Relaxed structures: Pb3Si3N8

The amount of S in Pb3Si3N8 was varied, by putting it in place of one N atom (site 1 of 4) in cells of 28 and 14 atoms. In each cell the atoms and the lattice relaxed.

Pb3Si3N8 (C2), relaxed in r2SCAN (VASP):
{"group": "C2", "cell": {"a": 9.837, "b": 7.21, "c": 6.828, "beta": 131.25}, "sites": [["N", "4c", 0.0518, 0.485, 0.7705], ["N", "4c", 0.0525, 0.987, 0.8403], ["N", "4c", 0.1995, 0.7069, 0.1985], ["N", "4c", 0.2492, 0.3127, 0.254], ["Pb", "2b", 0, 0.683, 0.5], ["Pb", "4c", 0.1031, 0.2396, 0.3692], ["Si", "2a", 0, 0.8477, 0], ["Si", "4c", 0.236, 0.5033, 0.0925]]}

Pb3Si3N8 (C2), relaxed in LDA (CP2K):
{"group": "C2", "cell": {"a": 9.773, "b": 7.085, "c": 6.761, "beta": 131.96}, "sites": [["N", "4c", 0.0468, 0.4845, 0.771], ["N", "4c", 0.0509, 0.991, 0.8386], ["N", "4c", 0.204, 0.7097, 0.2058], ["N", "4c", 0.2449, 0.81, 0.7378], ["Pb", "2b", 0, 0.672, 0.5], ["Pb", "4c", 0.1062, 0.2405, 0.3666], ["Si", "2a", 0, 0.8494, 0], ["Si", "4c", 0.2384, 0.5035, 0.0971]]}

S substituting for N (site 1 of 4) in Pb3Si3N8 (C2), 6.25% S, relaxed in r2SCAN (VASP):
28
Lattice="5.0256 -0.0835 -4.7228 -0.0075 -7.4239 -0.1348 -5.4553 -0.1036 -5.138" pbc="T T T"
Si -0.429 -6.373 -9.916
N 0.656 -5.398 -8.881
N -1.206 -7.396 -8.672
N -1.509 -3.77 -8.297
Si 0.166 -3.945 -8.031
Pb 2.197 -1.484 -7.356
Si -0.802 -0.136 -6.776
N 0.872 -7.453 -6.643
N -1.693 -6.214 -6.312
N 0.538 -3.85 -6.296
Pb -3.536 -1.944 -6.053
N -1.245 -1.671 -6.017
Pb 1.693 -5.696 -5.75
N 3.91 -5.31 -5.814
Si -0.326 -2.866 -5.138
Pb -2.169 -5.597 -4.34
Pb 3.753 -1.816 -4.16
N -4.171 -2.397 -3.973
S 1.087 -1.64 -3.868
N -1.062 -3.74 -3.788
N 1.07 -5.987 -3.726
N -1.405 -7.323 -3.374
Si 0.229 -7.238 -2.938
Pb 2.486 -5.041 -2.487
Si -0.595 -3.811 -2.022
N 1.054 -3.758 -1.576
N -1.358 -2.371 -1.462
N 0.685 -7.26 -1.265

S substituting for N (site 1 of 4) in Pb3Si3N8 (C2), 6.25% S, relaxed in PBEsol (VASP):
28
Lattice="5.0112 -0.0784 -4.7223 -0.0158 -7.4197 -0.1357 -5.4259 -0.1106 -5.1227" pbc="T T T"
Si -0.411 -6.357 -9.899
N 0.674 -5.415 -8.829
N -1.219 -7.369 -8.659
N 0.821 -2.458 -8.697
N -1.511 -3.79 -8.312
Si 0.166 -3.945 -8.016
Pb 2.196 -1.507 -7.353
Si -0.794 -0.136 -6.769
N 0.869 -7.511 -6.57
N -1.631 -6.165 -6.304
N 0.569 -3.812 -6.287
Pb -3.538 -1.964 -6.051
N -1.276 -1.674 -6.025
Pb 1.675 -5.702 -5.763
N 3.897 -5.318 -5.839
Si -0.328 -2.847 -5.132
Pb -2.147 -5.59 -4.33
Pb 3.749 -1.804 -4.157
N -1.077 -3.716 -3.783
S 1.083 -1.651 -3.822
N 1.02 -5.956 -3.733
N -1.419 -7.34 -3.388
Si 0.213 -7.235 -2.929
Pb 2.477 -5.064 -2.506
Si -0.583 -3.813 -2.026
N 1.064 -3.797 -1.535
N -1.292 -2.332 -1.474
N 0.717 -7.25 -1.26

S substituting for N (site 1 of 4) in Pb3Si3N8 (C2), 6.25% S, relaxed in LDA (CP2K):
28
Lattice="4.9366 -0.0795 -4.7141 0.0022 -7.2967 -0.1203 -5.3151 -0.0859 -5.0826" pbc="T T T"
Si -0.376 -6.247 -9.838
N 0.725 -5.313 -8.796
N -1.134 -7.28 -8.611
N -1.428 -3.713 -8.305
Si 0.232 -3.852 -7.984
Pb 2.204 -1.391 -7.31
Si -0.765 -0.128 -6.74
N 0.904 -7.34 -6.518
N -1.621 -6.06 -6.273
N 0.58 -3.777 -6.249
Pb -3.476 -1.888 -5.951
N -1.24 -1.653 -5.99
N 3.808 -5.24 -5.809
Pb 1.659 -5.583 -5.684
Si -0.312 -2.817 -5.105
Pb -2.09 -5.499 -4.335
Pb 3.601 -1.803 -4.149
N -4.006 -2.318 -3.907
N -1.031 -3.697 -3.76
S 1.064 -1.635 -3.795
N 1.125 -5.862 -3.695
N -1.35 -7.191 -3.411
Si 0.255 -7.084 -2.912
Pb 2.46 -4.905 -2.46
Si -0.579 -3.746 -1.996
N 1.055 -3.719 -1.509
N -1.304 -2.283 -1.449
N 0.71 -7.119 -1.253

S substituting for N (site 1 of 4) in Pb3Si3N8 (C2), 12.5% S, relaxed in r2SCAN (VASP):
14
Lattice="0.2599 4.0067 5.1041 0.2154 -3.6373 4.836 5.3605 3.8626 0.3636" pbc="T T T"
N 4.528 4.048 1.641
Si 4.963 3.927 3.403
N 1.262 0.083 3.465
N 4.121 5.344 3.932
Pb 2.212 1.986 4.187
N 4.512 2.466 4.258
Si 5.474 1.325 5.148
Pb 4.287 6.087 5.922
S 1.579 -1.372 6.068
N 1.48 1.763 6.317
Si 0.744 0.425 7.116
N 4.454 4.285 7.06
Pb 2.929 2.82 7.554
N 1.114 0.372 8.79

S substituting for N (site 1 of 4) in Pb3Si3N8 (C2), 12.5% S, relaxed in PBEsol (VASP):
14
Lattice="0.2604 4.0254 5.0905 0.2004 -3.6395 4.8123 5.3279 3.8848 0.3616" pbc="T T T"
N 4.482 4.096 1.637
Si 4.929 3.956 3.389
N 1.257 0.027 3.5
N 4.15 5.417 3.904
Pb 2.187 1.969 4.139
N 4.446 2.491 4.235
Si 5.437 1.366 5.126
Pb 4.298 6.14 5.901
S 1.566 -1.377 6.086
N 1.418 1.788 6.266
N 4.389 4.328 7.043
Si 0.719 0.429 7.093
Pb 2.903 2.821 7.496
N 1.134 0.4 8.765

S substituting for N (site 1 of 4) in Pb3Si3N8 (C2), 12.5% S, relaxed in LDA (CP2K):
14
Lattice="0.2334 3.9258 5.065 0.2137 -3.5895 4.8181 5.2275 3.7807 0.3429" pbc="T T T"
N 4.421 3.912 1.603
Si 4.843 3.813 3.361
N 1.263 0.02 3.5
N 4.066 5.275 3.873
Pb 2.081 1.963 4.181
N 4.317 2.37 4.208
Si 5.302 1.26 5.099
Pb 4.008 5.93 5.866
S 1.489 -1.406 6.096
N 1.55 1.74 6.272
N 4.352 4.18 6.93
Si 0.748 0.456 7.051
Pb 2.89 2.77 7.53
N 1.123 0.388 8.716
